Relaxed structures: YPdSb

Biaxial strain was applied to YPdSb in the (001) plane. Positive strain is tensile. Indices refer to the conventional cell of the ordered crystal (F-43m). The atoms and the rest of the lattice relaxed, so that the only stress is the imposed one.

YPdSb (F-43m), relaxed in optB86b-vdW (VASP):
{"group": "F-43m", "cell": {"a": 6.557}, "sites": [["Pd", "4c", 0.25, 0.25, 0.25], ["Sb", "4b", 0, 0, 0.5], ["Y", "4a", 0, 0, 0]]}

YPdSb (F-43m), relaxed in MS1 (VASP):
{"group": "F-43m", "cell": {"a": 6.553}, "sites": [["Pd", "4d", 0.25, 0.25, 0.75], ["Sb", "4b", 0, 0, 0.5], ["Y", "4a", 0, 0, 0]]}

YPdSb (F-43m), relaxed in r2SCAN+SOC (VASP):
{"group": "F-43m", "cell": {"a": 6.577}, "sites": [["Pd", "4c", 0.25, 0.25, 0.25], ["Sb", "4b", 0, 0, 0.5], ["Y", "4a", 0, 0, 0]]}

YPdSb (F-43m), relaxed in LDA (SIESTA):
{"group": "F-43m", "cell": {"a": 6.472}, "sites": [["Pd", "4d", 0.25, 0.25, 0.75], ["Sb", "4b", 0, 0, 0.5], ["Y", "4a", 0, 0, 0]]}

YPdSb (F-43m), -1.2% biaxial strain in the (001) plane, relaxed in r2SCAN (VASP):
{"group": "I-4m2", "cell": {"a": 4.595, "c": 6.648}, "sites": [["Pd", "2d", 0, 0.5, 0.75], ["Sb", "2b", 0, 0, 0.5], ["Y", "2a", 0, 0, 0]]}

YPdSb (F-43m), -1.2% biaxial strain in the (001) plane, relaxed in PBEsol (Quantum ESPRESSO):
{"group": "I-4m2", "cell": {"a": 4.549, "c": 6.582}, "sites": [["Pd", "2d", 0, 0.5, 0.75], ["Sb", "2b", 0, 0, 0.5], ["Y", "2a", 0, 0, 0]]}

YPdSb (F-43m), -1.2% biaxial strain in the (001) plane, relaxed in optB86b-vdW (VASP):
{"group": "I-4m2", "cell": {"a": 4.581, "c": 6.63}, "sites": [["Pd", "2d", 0, 0.5, 0.75], ["Sb", "2b", 0, 0, 0.5], ["Y", "2a", 0, 0, 0]]}

YPdSb (F-43m), -1.2% biaxial strain in the (001) plane, relaxed in MS1 (VASP):
{"group": "I-4m2", "cell": {"a": 4.578, "c": 6.618}, "sites": [["Pd", "2d", 0, 0.5, 0.75], ["Sb", "2b", 0, 0, 0.5], ["Y", "2a", 0, 0, 0]]}

YPdSb (F-43m), -1.2% biaxial strain in the (001) plane, relaxed in LDA (SIESTA):
{"group": "I-4m2", "cell": {"a": 4.522, "c": 6.542}, "sites": [["Pd", "2d", 0, 0.5, 0.75], ["Sb", "2b", 0, 0, 0.5], ["Y", "2a", 0, 0, 0]]}

YPdSb (F-43m), -2.4% biaxial strain in the (001) plane, relaxed in r2SCAN (VASP):
{"group": "I-4m2", "cell": {"a": 4.539, "c": 6.725}, "sites": [["Pd", "2d", 0, 0.5, 0.75], ["Sb", "2b", 0, 0, 0.5], ["Y", "2a", 0, 0, 0]]}

YPdSb (F-43m), -2.4% biaxial strain in the (001) plane, relaxed in PBEsol (Quantum ESPRESSO):
{"group": "I-4m2", "cell": {"a": 4.494, "c": 6.659}, "sites": [["Pd", "2d", 0, 0.5, 0.75], ["Sb", "2b", 0, 0, 0.5], ["Y", "2a", 0, 0, 0]]}

YPdSb (F-43m), -2.4% biaxial strain in the (001) plane, relaxed in optB86b-vdW (VASP):
{"group": "I-4m2", "cell": {"a": 4.525, "c": 6.709}, "sites": [["Pd", "2d", 0, 0.5, 0.75], ["Sb", "2b", 0, 0, 0.5], ["Y", "2a", 0, 0, 0]]}

YPdSb (F-43m), -2.4% biaxial strain in the (001) plane, relaxed in MS1 (VASP):
{"group": "I-4m2", "cell": {"a": 4.522, "c": 6.689}, "sites": [["Pd", "2d", 0, 0.5, 0.75], ["Sb", "2b", 0, 0, 0.5], ["Y", "2a", 0, 0, 0]]}

YPdSb (F-43m), -2.4% biaxial strain in the (001) plane, relaxed in r2SCAN+SOC (VASP):
{"group": "I-4m2", "cell": {"a": 4.539, "c": 6.725}, "sites": [["Pd", "2d", 0, 0.5, 0.75], ["Sb", "2b", 0, 0, 0.5], ["Y", "2a", 0, 0, 0]]}

YPdSb (F-43m), -2.4% biaxial strain in the (001) plane, relaxed in LDA (SIESTA):
{"group": "I-4m2", "cell": {"a": 4.467, "c": 6.619}, "sites": [["Pd", "2d", 0, 0.5, 0.75], ["Sb", "2b", 0, 0, 0.5], ["Y", "2a", 0, 0, 0]]}

YPdSb (F-43m), -3.6% biaxial strain in the (001) plane, relaxed in r2SCAN (VASP):
{"group": "I-4m2", "cell": {"a": 4.484, "c": 6.809}, "sites": [["Pd", "2d", 0, 0.5, 0.75], ["Sb", "2b", 0, 0, 0.5], ["Y", "2a", 0, 0, 0]]}

YPdSb (F-43m), -3.6% biaxial strain in the (001) plane, relaxed in PBEsol (Quantum ESPRESSO):
{"group": "I-4m2", "cell": {"a": 4.438, "c": 6.742}, "sites": [["Pd", "2d", 0, 0.5, 0.75], ["Sb", "2b", 0, 0, 0.5], ["Y", "2a", 0, 0, 0]]}

YPdSb (F-43m), -3.6% biaxial strain in the (001) plane, relaxed in optB86b-vdW (VASP):
{"group": "I-4m2", "cell": {"a": 4.47, "c": 6.795}, "sites": [["Pd", "2d", 0, 0.5, 0.75], ["Sb", "2b", 0, 0, 0.5], ["Y", "2a", 0, 0, 0]]}

YPdSb (F-43m), -3.6% biaxial strain in the (001) plane, relaxed in MS1 (VASP):
{"group": "I-4m2", "cell": {"a": 4.467, "c": 6.764}, "sites": [["Pd", "2d", 0, 0.5, 0.75], ["Sb", "2b", 0, 0, 0.5], ["Y", "2a", 0, 0, 0]]}

YPdSb (F-43m), -3.6% biaxial strain in the (001) plane, relaxed in LDA (SIESTA):
{"group": "I-4m2", "cell": {"a": 4.412, "c": 6.702}, "sites": [["Pd", "2d", 0, 0.5, 0.75], ["Sb", "2b", 0, 0, 0.5], ["Y", "2a", 0, 0, 0]]}

YPdSb (F-43m), -3.6% biaxial strain in the (001) plane, other dimensions held, relaxed in r2SCAN (VASP):
{"group": "I-4m2", "cell": {"a": 4.484, "c": 6.578}, "sites": [["Pd", "2d", 0, 0.5, 0.75], ["Sb", "2b", 0, 0, 0.5], ["Y", "2a", 0, 0, 0]]}

YPdSb (F-43m), -3.6% biaxial strain in the (001) plane, other dimensions held, relaxed in PBEsol (Quantum ESPRESSO):
{"group": "I-4m2", "cell": {"a": 4.438, "c": 6.511}, "sites": [["Pd", "2d", 0, 0.5, 0.75], ["Sb", "2b", 0, 0, 0.5], ["Y", "2a", 0, 0, 0]]}

YPdSb (F-43m), -3.6% biaxial strain in the (001) plane, other dimensions held, relaxed in optB86b-vdW (VASP):
{"group": "I-4m2", "cell": {"a": 4.47, "c": 6.557}, "sites": [["Pd", "2d", 0, 0.5, 0.75], ["Sb", "2b", 0, 0, 0.5], ["Y", "2a", 0, 0, 0]]}

YPdSb (F-43m), -3.6% biaxial strain in the (001) plane, other dimensions held, relaxed in MS1 (VASP):
{"group": "I-4m2", "cell": {"a": 4.467, "c": 6.553}, "sites": [["Pd", "2d", 0, 0.5, 0.75], ["Sb", "2b", 0, 0, 0.5], ["Y", "2a", 0, 0, 0]]}

YPdSb (F-43m), -3.6% biaxial strain in the (001) plane, other dimensions held, relaxed in LDA (SIESTA):
{"group": "I-4m2", "cell": {"a": 4.412, "c": 6.472}, "sites": [["Pd", "2d", 0, 0.5, 0.75], ["Sb", "2b", 0, 0, 0.5], ["Y", "2a", 0, 0, 0]]}
